Relaxed structures: NiAl

In NiAl, one Al atom in 16 was replaced by Ge or Cd. All runs used one cell of 32 atoms, in which the atoms and the lattice relaxed.

NiAl (R-3m), relaxed in PBE (VASP):
{"group": "R-3m", "cell": {"a": 2.732, "c": 11.703}, "sites": [["Al", "3b", 0, 0, 0.5], ["Ni", "3a", 0, 0, 0]]}

Ge substituting for Al in NiAl (R-3m), 1 in 16, relaxed in PBE (VASP):
{"group": "R-3m", "cell": {"a": 10.938, "c": 11.697}, "sites": [["Al", "9e", 0, 0.5, 0], ["Al", "18f", 0, 0.2511, 0], ["Al", "18h", 0.0835, 0.1669, 0.6667], ["Ge", "3a", 0, 0, 0], ["Ni", "3b", 0, 0, 0.5], ["Ni", "9d", 0, 0.5, 0.5], ["Ni", "18g", 0, 0.2501, 0.5], ["Ni", "18h", 0.083, 0.166, 0.1663]]}

Cd substituting for Al in NiAl (R-3m), 1 in 16, relaxed in PBE (VASP):
{"group": "R-3m", "cell": {"a": 11.003, "c": 11.75}, "sites": [["Al", "9e", 0, 0.5, 0], ["Al", "18f", 0, 0.253, 0], ["Al", "18h", 0.083, 0.166, 0.6665], ["Cd", "3a", 0, 0, 0], ["Ni", "3b", 0, 0, 0.5], ["Ni", "9d", 0, 0.5, 0.5], ["Ni", "18g", 0, 0.2482, 0.5], ["Ni", "18h", 0.088, 0.176, 0.1716]]}

Cd substituting for Al in NiAl (R-3m), 1 in 16, relaxed in r2SCAN (VASP):
{"group": "R-3m", "cell": {"a": 10.851, "c": 11.665}, "sites": [["Al", "9e", 0, 0.5, 0], ["Al", "18f", 0, 0.2529, 0], ["Al", "18h", 0.0831, 0.1661, 0.6663], ["Cd", "3a", 0, 0, 0], ["Ni", "3b", 0, 0, 0.5], ["Ni", "9d", 0, 0.5, 0.5], ["Ni", "18g", 0, 0.2485, 0.5], ["Ni", "18h", 0.0877, 0.1753, 0.1716]]}
